Relaxed structures: RuCuBi2O6

Hydrostatic pressure was applied to RuCuBi2O6. The atoms and the lattice relaxed at each pressure.

RuCuBi2O6 (R3), spin-polarized, not the ground state, relaxed in LDA (VASP) (doubtful):
{"group": "R3", "cell": {"a": 5.587, "c": 13.156}, "sites": [["Bi", "3a", 0, 0, 0.2412], ["Bi", "3a", 0, 0, 0.7446], ["Cu", "3a", 0, 0, 0.9813], ["O", "9b", 0.0885, 0.3467, 0.5396], ["O", "9b", 0.0944, 0.7272, 0.0425], ["Ru", "3a", 0, 0, 0.4722]]}

RuCuBi2O6 (R3), spin-polarized, not the ground state, relaxed in optPBE-vdW (VASP) (doubtful):
{"group": "R3", "cell": {"a": 5.756, "c": 14.311}, "sites": [["Bi", "3a", 0, 0, 0.2403], ["Bi", "3a", 0, 0, 0.7544], ["Cu", "3a", 0, 0, 0.9852], ["O", "9b", 0.0412, 0.6185, 0.2962], ["O", "9b", 0.0788, 0.3413, 0.1358], ["Ru", "3a", 0, 0, 0.5385]]}

RuCuBi2O6 (R3), spin-polarized, not the ground state, relaxed in HISS (our DFT code) (doubtful):
{"group": "R3", "cell": {"a": 5.687, "c": 14.394}, "sites": [["Bi", "3a", 0, 0, 0.2537], ["Bi", "3a", 0, 0, 0.7633], ["Cu", "3a", 0, 0, 0.0237], ["O", "9b", 0.0137, 0.4229, 0.1923], ["O", "9b", 0.0974, 0.713, 0.0361], ["Ru", "3a", 0, 0, 0.4598]]}

RuCuBi2O6 (R3), at 2 GPa, spin-polarized, not the ground state, relaxed in PBEsol (our DFT code) (doubtful):
{"group": "R3", "cell": {"a": 5.614, "c": 13.339}, "sites": [["Bi", "3a", 0, 0, 0.2417], ["Bi", "3a", 0, 0, 0.7471], ["Cu", "3a", 0, 0, 0.9827], ["O", "9b", 0.0885, 0.3431, 0.5397], ["O", "9b", 0.0945, 0.7267, 0.0416], ["Ru", "3a", 0, 0, 0.4701]]}

RuCuBi2O6 (R3), at 2 GPa, spin-polarized, not the ground state, relaxed in optPBE-vdW (VASP):
{"group": "R3", "cell": {"a": 5.705, "c": 13.703}, "sites": [["Bi", "3a", 0, 0, 0.2438], ["Bi", "3a", 0, 0, 0.7496], ["Cu", "3a", 0, 0, 0.9845], ["O", "9b", 0.0846, 0.3393, 0.5386], ["O", "9b", 0.092, 0.7225, 0.041], ["Ru", "3a", 0, 0, 0.4689]]}

RuCuBi2O6 (R3), at 2 GPa, spin-polarized, not the ground state, relaxed in r2SCAN (our DFT code):
{"group": "R3", "cell": {"a": 5.629, "c": 13.557}, "sites": [["Bi", "3a", 0, 0, 0.2455], ["Bi", "3a", 0, 0, 0.7502], ["Cu", "3a", 0, 0, 0.9816], ["O", "9b", 0.0917, 0.3427, 0.5388], ["O", "9b", 0.0969, 0.7288, 0.0409], ["Ru", "3a", 0, 0, 0.4692]]}

RuCuBi2O6 (R3), at 2 GPa, spin-polarized, not the ground state, relaxed in HISS (our DFT code):
{"group": "R3", "cell": {"a": 5.666, "c": 14.003}, "sites": [["Bi", "3a", 0, 0, 0.2395], ["Bi", "3a", 0, 0, 0.7504], ["Cu", "3a", 0, 0, 0.9808], ["O", "9b", 0.0461, 0.7635, 0.6306], ["O", "9b", 0.0895, 0.3446, 0.1379], ["Ru", "3a", 0, 0, 0.5385]]}

RuCuBi2O6 (R3), at 2 GPa, spin-polarized, not the ground state, relaxed in HSE06 (our DFT code):
{"group": "R3", "cell": {"a": 5.677, "c": 14.093}, "sites": [["Bi", "3a", 0, 0, 0.2397], ["Bi", "3a", 0, 0, 0.7516], ["Cu", "3a", 0, 0, 0.9804], ["O", "9b", 0.045, 0.7601, 0.6304], ["O", "9b", 0.0853, 0.3446, 0.1376], ["Ru", "3a", 0, 0, 0.5389]]}

RuCuBi2O6 (R3), at 2 GPa, spin-polarized, not the ground state, relaxed in LDA (SIESTA) (doubtful):
{"group": "R3", "cell": {"a": 5.608, "c": 12.835}, "sites": [["Bi", "3a", 0, 0, 0.2344], ["Bi", "3a", 0, 0, 0.7355], ["Cu", "3a", 0, 0, 0.9817], ["O", "9b", 0.0914, 0.349, 0.5417], ["O", "9b", 0.098, 0.7318, 0.0443], ["Ru", "3a", 0, 0, 0.4759]]}

RuCuBi2O6 (R3), at 4 GPa, spin-polarized, not the ground state, relaxed in PBEsol (our DFT code) (doubtful):
{"group": "R3", "cell": {"a": 5.602, "c": 13.158}, "sites": [["Bi", "3a", 0, 0, 0.2396], ["Bi", "3a", 0, 0, 0.7446], ["Cu", "3a", 0, 0, 0.9825], ["O", "9b", 0.0889, 0.3448, 0.5405], ["O", "9b", 0.0944, 0.7271, 0.042], ["Ru", "3a", 0, 0, 0.4712]]}

RuCuBi2O6 (R3), at 4 GPa, spin-polarized, not the ground state, relaxed in optPBE-vdW (VASP):
{"group": "R3", "cell": {"a": 5.688, "c": 13.505}, "sites": [["Bi", "3a", 0, 0, 0.2416], ["Bi", "3a", 0, 0, 0.7471], ["Cu", "3a", 0, 0, 0.9836], ["O", "9b", 0.0856, 0.3412, 0.5397], ["O", "9b", 0.0922, 0.7234, 0.0413], ["Ru", "3a", 0, 0, 0.47]]}

RuCuBi2O6 (R3), at 4 GPa, spin-polarized, not the ground state, relaxed in r2SCAN (our DFT code) (doubtful):
{"group": "R3", "cell": {"a": 5.613, "c": 13.404}, "sites": [["Bi", "3a", 0, 0, 0.2436], ["Bi", "3a", 0, 0, 0.7481], ["Cu", "3a", 0, 0, 0.9813], ["O", "9b", 0.0918, 0.3443, 0.5396], ["O", "9b", 0.0966, 0.7291, 0.0412], ["Ru", "3a", 0, 0, 0.47]]}

RuCuBi2O6 (R3), at 4 GPa, spin-polarized, not the ground state, relaxed in HISS (our DFT code) (doubtful):
{"group": "R3", "cell": {"a": 5.649, "c": 13.676}, "sites": [["Bi", "3a", 0, 0, 0.2462], ["Bi", "3a", 0, 0, 0.7575], ["Cu", "3a", 0, 0, 0.0149], ["O", "9b", 0.0091, 0.4222, 0.1982], ["O", "9b", 0.0962, 0.7125, 0.0364], ["Ru", "3a", 0, 0, 0.4632]]}

RuCuBi2O6 (R3), at 4 GPa, spin-polarized, not the ground state, relaxed in HSE06 (our DFT code) (doubtful):
{"group": "R3", "cell": {"a": 5.66, "c": 13.71}, "sites": [["Bi", "3a", 0, 0, 0.2449], ["Bi", "3a", 0, 0, 0.7571], ["Cu", "3a", 0, 0, 0.0126], ["O", "9b", 0.008, 0.4191, 0.1992], ["O", "9b", 0.0937, 0.7124, 0.0367], ["Ru", "3a", 0, 0, 0.4633]]}

RuCuBi2O6 (R3), at 4 GPa, spin-polarized, not the ground state, relaxed in LDA (SIESTA) (doubtful):
{"group": "R3", "cell": {"a": 5.597, "c": 12.708}, "sites": [["Bi", "3a", 0, 0, 0.2329], ["Bi", "3a", 0, 0, 0.7337], ["Cu", "3a", 0, 0, 0.9816], ["O", "9b", 0.092, 0.3505, 0.5422], ["O", "9b", 0.0982, 0.7324, 0.0446], ["Ru", "3a", 0, 0, 0.4768]]}

RuCuBi2O6 (R3), at 6 GPa, spin-polarized, not the ground state, relaxed in PBEsol (our DFT code):
{"group": "R3", "cell": {"a": 5.59, "c": 12.991}, "sites": [["Bi", "3a", 0, 0, 0.2377], ["Bi", "3a", 0, 0, 0.7426], ["Cu", "3a", 0, 0, 0.9827], ["O", "9b", 0.0894, 0.3465, 0.5411], ["O", "9b", 0.0944, 0.7275, 0.0423], ["Ru", "3a", 0, 0, 0.4724]]}

RuCuBi2O6 (R3), at 6 GPa, spin-polarized, not the ground state, relaxed in LDA (VASP) (doubtful):
{"group": "R3", "cell": {"a": 5.561, "c": 12.627}, "sites": [["Bi", "3a", 0, 0, 0.2355], ["Bi", "3a", 0, 0, 0.7361], ["Cu", "3a", 0, 0, 0.981], ["O", "9b", 0.0907, 0.3531, 0.5415], ["O", "9b", 0.096, 0.7298, 0.0438], ["Ru", "3a", 0, 0, 0.4769]]}

RuCuBi2O6 (R3), at 6 GPa, spin-polarized, not the ground state, relaxed in optPBE-vdW (VASP):
{"group": "R3", "cell": {"a": 5.672, "c": 13.338}, "sites": [["Bi", "3a", 0, 0, 0.2396], ["Bi", "3a", 0, 0, 0.7449], ["Cu", "3a", 0, 0, 0.9833], ["O", "9b", 0.0864, 0.3428, 0.5406], ["O", "9b", 0.0924, 0.7241, 0.0416], ["Ru", "3a", 0, 0, 0.4709]]}

RuCuBi2O6 (R3), at 6 GPa, spin-polarized, not the ground state, relaxed in r2SCAN (our DFT code) (doubtful):
{"group": "R3", "cell": {"a": 5.598, "c": 13.261}, "sites": [["Bi", "3a", 0, 0, 0.2418], ["Bi", "3a", 0, 0, 0.7463], ["Cu", "3a", 0, 0, 0.9811], ["O", "9b", 0.0919, 0.3453, 0.5404], ["O", "9b", 0.0961, 0.7293, 0.0415], ["Ru", "3a", 0, 0, 0.4707]]}

RuCuBi2O6 (R3), at 6 GPa, spin-polarized, not the ground state, relaxed in HSE06 (our DFT code) (doubtful):
{"group": "R3", "cell": {"a": 5.635, "c": 13.393}, "sites": [["Bi", "3a", 0, 0, 0.2426], ["Bi", "3a", 0, 0, 0.7532], ["Cu", "3a", 0, 0, 0.0004], ["O", "9b", 0.0034, 0.4184, 0.2029], ["O", "9b", 0.0941, 0.7146, 0.0382], ["Ru", "3a", 0, 0, 0.4661]]}
